Relaxed structures: AuCu3

In AuCu3, one Cu atom in 24 was replaced by Na, Sc or Hf. All runs used one cell of 32 atoms, in which the atoms and the lattice relaxed.

Na substituting for Cu in AuCu3 (Pm-3m), 1 in 24, relaxed in r2SCAN:
{"group": "P4/mmm", "cell": {"a": 7.551, "c": 7.426}, "sites": [["Au", "4j", 0.2539, 0.2539, 0], ["Au", "4k", 0.2492, 0.2492, 0.5], ["Cu", "1b", 0, 0, 0.5], ["Cu", "1c", 0.5, 0.5, 0], ["Cu", "1d", 0.5, 0.5, 0.5], ["Cu", "2e", 0, 0.5, 0.5], ["Cu", "2f", 0, 0.5, 0], ["Cu", "8s", 0, 0.2635, 0.2534], ["Cu", "8t", 0.2532, 0.5, 0.2519], ["Na", "1a", 0, 0, 0]]}

Na substituting for Cu in AuCu3 (Pm-3m), 1 in 24, relaxed in PBEsol:
{"group": "P4/mmm", "cell": {"a": 7.509, "c": 7.38}, "sites": [["Au", "4j", 0.2541, 0.2541, 0], ["Au", "4k", 0.2494, 0.2494, 0.5], ["Cu", "1b", 0, 0, 0.5], ["Cu", "1c", 0.5, 0.5, 0], ["Cu", "1d", 0.5, 0.5, 0.5], ["Cu", "2e", 0, 0.5, 0.5], ["Cu", "2f", 0, 0.5, 0], ["Cu", "8s", 0, 0.262, 0.2534], ["Cu", "8t", 0.2526, 0.5, 0.2518], ["Na", "1a", 0, 0, 0]]}

Na substituting for Cu in AuCu3 (Pm-3m), 1 in 24, relaxed in HSE06:
{"group": "P4/mmm", "cell": {"a": 7.628, "c": 7.511}, "sites": [["Au", "4j", 0.2548, 0.2548, 0], ["Au", "4k", 0.2492, 0.2492, 0.5], ["Cu", "1b", 0, 0, 0.5], ["Cu", "1c", 0.5, 0.5, 0], ["Cu", "1d", 0.5, 0.5, 0.5], ["Cu", "2e", 0, 0.5, 0.5], ["Cu", "2f", 0, 0.5, 0], ["Cu", "8s", 0, 0.2622, 0.2531], ["Cu", "8t", 0.2529, 0.5, 0.2521], ["Na", "1a", 0, 0, 0]]}

Na substituting for Cu in AuCu3 (Pm-3m), 1 in 24, relaxed in HISS:
{"group": "P4/mmm", "cell": {"a": 7.635, "c": 7.482}, "sites": [["Au", "4j", 0.2549, 0.2549, 0], ["Au", "4k", 0.2491, 0.2491, 0.5], ["Cu", "1b", 0, 0, 0.5], ["Cu", "1c", 0.5, 0.5, 0], ["Cu", "1d", 0.5, 0.5, 0.5], ["Cu", "2e", 0, 0.5, 0.5], ["Cu", "2f", 0, 0.5, 0], ["Cu", "8s", 0, 0.2623, 0.253], ["Cu", "8t", 0.2529, 0.5, 0.2522], ["Na", "1a", 0, 0, 0]]}

Sc substituting for Cu in AuCu3 (Pm-3m), 1 in 24, relaxed in r2SCAN:
{"group": "P4/mmm", "cell": {"a": 7.552, "c": 7.458}, "sites": [["Au", "4j", 0.2538, 0.2538, 0], ["Au", "4k", 0.2508, 0.2508, 0.5], ["Cu", "1b", 0, 0, 0.5], ["Cu", "1c", 0.5, 0.5, 0], ["Cu", "1d", 0.5, 0.5, 0.5], ["Cu", "2e", 0, 0.5, 0.5], ["Cu", "2f", 0, 0.5, 0], ["Cu", "8s", 0, 0.2593, 0.2548], ["Cu", "8t", 0.253, 0.5, 0.2513], ["Sc", "1a", 0, 0, 0]]}

Sc substituting for Cu in AuCu3 (Pm-3m), 1 in 24, relaxed in PBEsol:
{"group": "P4/mmm", "cell": {"a": 7.511, "c": 7.408}, "sites": [["Au", "4j", 0.2537, 0.2537, 0], ["Au", "4k", 0.2507, 0.2507, 0.5], ["Cu", "1b", 0, 0, 0.5], ["Cu", "1c", 0.5, 0.5, 0], ["Cu", "1d", 0.5, 0.5, 0.5], ["Cu", "2e", 0, 0.5, 0.5], ["Cu", "2f", 0, 0.5, 0], ["Cu", "8s", 0, 0.2586, 0.2544], ["Cu", "8t", 0.2527, 0.5, 0.2513], ["Sc", "1a", 0, 0, 0]]}

Sc substituting for Cu in AuCu3 (Pm-3m), 1 in 24, relaxed in HSE06:
{"group": "P4/mmm", "cell": {"a": 7.63, "c": 7.523}, "sites": [["Au", "4j", 0.2532, 0.2532, 0], ["Au", "4k", 0.2509, 0.2509, 0.5], ["Cu", "1b", 0, 0, 0.5], ["Cu", "1c", 0.5, 0.5, 0], ["Cu", "1d", 0.5, 0.5, 0.5], ["Cu", "2e", 0, 0.5, 0.5], ["Cu", "2f", 0, 0.5, 0], ["Cu", "8s", 0, 0.2583, 0.255], ["Cu", "8t", 0.253, 0.5, 0.251], ["Sc", "1a", 0, 0, 0]]}

Sc substituting for Cu in AuCu3 (Pm-3m), 1 in 24, relaxed in HISS:
{"group": "P4/mmm", "cell": {"a": 7.627, "c": 7.509}, "sites": [["Au", "4j", 0.2532, 0.2532, 0], ["Au", "4k", 0.251, 0.251, 0.5], ["Cu", "1b", 0, 0, 0.5], ["Cu", "1c", 0.5, 0.5, 0], ["Cu", "1d", 0.5, 0.5, 0.5], ["Cu", "2e", 0, 0.5, 0.5], ["Cu", "2f", 0, 0.5, 0], ["Cu", "8s", 0, 0.2584, 0.2552], ["Cu", "8t", 0.2529, 0.5, 0.251], ["Sc", "1a", 0, 0, 0]]}

Hf substituting for Cu in AuCu3 (Pm-3m), 1 in 24, relaxed in r2SCAN:
{"group": "P4/mmm", "cell": {"a": 7.557, "c": 7.475}, "sites": [["Au", "4j", 0.2548, 0.2548, 0], ["Au", "4k", 0.2516, 0.2516, 0.5], ["Cu", "1b", 0, 0, 0.5], ["Cu", "1c", 0.5, 0.5, 0], ["Cu", "1d", 0.5, 0.5, 0.5], ["Cu", "2e", 0, 0.5, 0.5], ["Cu", "2f", 0, 0.5, 0], ["Cu", "8s", 0, 0.2572, 0.2555], ["Cu", "8t", 0.2527, 0.5, 0.2515], ["Hf", "1a", 0, 0, 0]]}

Hf substituting for Cu in AuCu3 (Pm-3m), 1 in 24, relaxed in PBEsol:
{"group": "P4/mmm", "cell": {"a": 7.519, "c": 7.423}, "sites": [["Au", "4j", 0.2549, 0.2549, 0], ["Au", "4k", 0.2513, 0.2513, 0.5], ["Cu", "1b", 0, 0, 0.5], ["Cu", "1c", 0.5, 0.5, 0], ["Cu", "1d", 0.5, 0.5, 0.5], ["Cu", "2e", 0, 0.5, 0.5], ["Cu", "2f", 0, 0.5, 0], ["Cu", "8s", 0, 0.2572, 0.2549], ["Cu", "8t", 0.2526, 0.5, 0.2516], ["Hf", "1a", 0, 0, 0]]}

Hf substituting for Cu in AuCu3 (Pm-3m), 1 in 24, relaxed in HSE06:
{"group": "P4/mmm", "cell": {"a": 7.625, "c": 7.556}, "sites": [["Au", "4j", 0.254, 0.254, 0], ["Au", "4k", 0.2521, 0.2521, 0.5], ["Cu", "1b", 0, 0, 0.5], ["Cu", "1c", 0.5, 0.5, 0], ["Cu", "1d", 0.5, 0.5, 0.5], ["Cu", "2e", 0, 0.5, 0.5], ["Cu", "2f", 0, 0.5, 0], ["Cu", "8s", 0, 0.2558, 0.2559], ["Cu", "8t", 0.2525, 0.5, 0.251], ["Hf", "1a", 0, 0, 0]]}

Hf substituting for Cu in AuCu3 (Pm-3m), 1 in 24, relaxed in HISS:
{"group": "P4/mmm", "cell": {"a": 7.617, "c": 7.549}, "sites": [["Au", "4j", 0.2539, 0.2539, 0], ["Au", "4k", 0.2523, 0.2523, 0.5], ["Cu", "1b", 0, 0, 0.5], ["Cu", "1c", 0.5, 0.5, 0], ["Cu", "1d", 0.5, 0.5, 0.5], ["Cu", "2e", 0, 0.5, 0.5], ["Cu", "2f", 0, 0.5, 0], ["Cu", "8s", 0, 0.2557, 0.2561], ["Cu", "8t", 0.2524, 0.5, 0.2509], ["Hf", "1a", 0, 0, 0]]}
